Relaxed structures: Cu2Sb

In Cu2Sb, every Sb atom was replaced by Ge or As. Each began in the structure of Cu2Sb, and the atoms and the lattice relaxed within its symmetry.

Cu2Sb (P4/nmm), relaxed in PBEsol (VASP):
{"group": "P4/nmm", "origin": 2, "cell": {"a": 3.959, "c": 6.049}, "sites": [["Cu", "2a", 0.25, 0.75, 0], ["Cu", "2c", 0.25, 0.25, 0.7359], ["Sb", "2c", 0.25, 0.25, 0.3029]]}

Cu2Ge (P4/nmm), relaxed in PBEsol (VASP):
{"group": "P4/nmm", "origin": 2, "cell": {"a": 3.669, "c": 5.965}, "sites": [["Cu", "2a", 0.25, 0.75, 0], ["Cu", "2c", 0.25, 0.25, 0.7051], ["Ge", "2c", 0.25, 0.25, 0.3009]]}

Cu2Ge (P4/nmm), relaxed in PBE (GPAW):
{"group": "P4/nmm", "origin": 2, "cell": {"a": 3.741, "c": 6.062}, "sites": [["Cu", "2a", 0.25, 0.75, 0], ["Cu", "2c", 0.25, 0.25, 0.7043], ["Ge", "2c", 0.25, 0.25, 0.3003]]}

Cu2As (P4/nmm), relaxed in PBEsol (VASP):
{"group": "P4/nmm", "origin": 2, "cell": {"a": 3.753, "c": 5.846}, "sites": [["As", "2c", 0.25, 0.25, 0.2906], ["Cu", "2a", 0.25, 0.75, 0], ["Cu", "2c", 0.25, 0.25, 0.7021]]}

Cu2Ge (P4/nmm), held on the lattice of Cu2Sb, relaxed in PBEsol (VASP):
{"group": "P4/nmm", "origin": 2, "cell": {"a": 3.959, "c": 6.049}, "sites": [["Cu", "2a", 0.25, 0.75, 0], ["Cu", "2c", 0.25, 0.25, 0.7165], ["Ge", "2c", 0.25, 0.25, 0.2911]]}

Cu2Ge (P4/nmm), held on the lattice of Cu2Sb, relaxed in PBE (GPAW):
{"group": "P4/nmm", "origin": 2, "cell": {"a": 4.031, "c": 6.146}, "sites": [["Cu", "2a", 0.25, 0.75, 0], ["Cu", "2c", 0.25, 0.25, 0.7155], ["Ge", "2c", 0.25, 0.25, 0.2912]]}
